Relaxed structures: PbMoO4

In PbMoO4, a fraction x of the Pb atoms was replaced by Sr. Every composition used one cell of 12 atoms with 2 of these sites, and the atoms and the lattice relaxed.

SrPbMo2O8 (I-4), relaxed in r2SCAN:
{"group": "I-4", "cell": {"a": 5.434, "c": 12.027}, "sites": [["Mo", "2b", 0, 0, 0.5], ["Mo", "2c", 0, 0.5, 0.25], ["O", "8g", 0.1362, 0.2351, 0.582], ["O", "8g", 0.14, 0.7346, 0.1692], ["Pb", "2a", 0, 0, 0], ["Sr", "2d", 0, 0.5, 0.75]]}
